Cubic Mo3SiC4 from first principles

This crystal was built from SiC (F-43m) by replacing 75% of the Si by Sn in an ordered pattern, then replacing Sn by Mo.

Method
Structure relaxed by PBEsol in the program Quantum ESPRESSO. Relaxed separately: the machine-learned potential SevenNet-l3i5 and TPSS (VASP).

Computing times, on virtual CPUs of a shared server
Method | k-points | One run
PBEsol (Quantum ESPRESSO) | 8×8×8 | 2.1 min on 4 CPUs
TPSS (VASP) | 8×8×8 | not given
SevenNet-l3i5 | n/a | 1 s on 1 CPU
One run is the wall time to compute the 8-atom cell from scratch, at fixed geometry with those k-points, plus any analysis of its bands, orbitals and charges, which differs between methods.

The density of states is a broadened average over interpolated bands, and can be 20% or more from the value at the Fermi level itself. The formation energy's elemental references include diamond-cubic C.

Structure
{"space_group": "P-43m (No. 215)", "abc_angstrom": [4.583, 4.583, 4.583], "angles": [90, 90, 90], "sites": [["C", "4e", 0.2362, 0.2362, 0.2362], ["Mo", "3c", 0, 0.5, 0.5], ["Si", "1a", 0, 0, 0]]}

Properties
Property | PBEsol | SevenNet-l3i5 | TPSS
Formation energy (eV/atom) | 0.464 | 0.411 | 0.458
Volume per atom (Å³) | 12.03 | 12.12 | 12.29
Density of states at E_F (states/eV per atom) | 0.66 | n/a | 0.68

It has no band gap in PBEsol, and the states at the Fermi level are mainly Mo d.

Stability
At 0 K, SevenNet-l3i5 finds almost no stiffness against one strain. In PBEsol it is unstable against its elements.